ScVF6 (P-31m)

ScVF6 was built from ScVCl6 (P-31m; itself made from ZrCl3 by substitution) by replacing Cl by F.

PBE+D3(BJ): plane-wave DFT, gave the structure
r2SCAN: meta-GGA DFT, at the PBE+D3(BJ) geometry

Computing times, on virtual CPUs of a shared Intel Xeon (Granite Rapids) server
Method | k-points | One run
PBE+D3(BJ) | 8×8×7 | 92 s on 1 CPU
r2SCAN | 8×8×7 | 2.3 min on 1 CPU
HSE06 | 5×5×4 | 2.7 min on 2 CPUs
One run is the wall time to compute the 8-atom cell from scratch, at fixed geometry with those k-points, plus any analysis of its bands, orbitals and charges, which differs between methods.

The density of states is a broadened average over interpolated bands, and can be 20% or more from the value at the Fermi level itself. The spins were started parallel, and another order may lie lower.

data_ScVF6
_symmetry_space_group_name_H-M 'P-31m'
_symmetry_Int_Tables_number 162
_cell_length_a 4.996
_cell_length_b 4.996
_cell_length_c 5.507
_cell_angle_alpha 90
_cell_angle_beta 90
_cell_angle_gamma 120
loop_
_atom_site_label
_atom_site_fract_x
_atom_site_fract_y
_atom_site_fract_z
F1 0 0.2927 0.262
Sc1 0 0 0
V1 0 0 0.5

Property | Method and value
Formation energy (eV/atom) | PBE+D3(BJ) gives −3.130
Spin moment per atom (μB) | PBE+D3(BJ) gives 0.25, r2SCAN gives 0.25
Volume per atom (Å³) | PBE+D3(BJ) gives 14.88
Density of states at E_F (states/eV per atom) | PBE+D3(BJ) gives 0.82, r2SCAN gives 0.70

It has no band gap in PBE+D3(BJ), and the states at the Fermi level are mainly V d.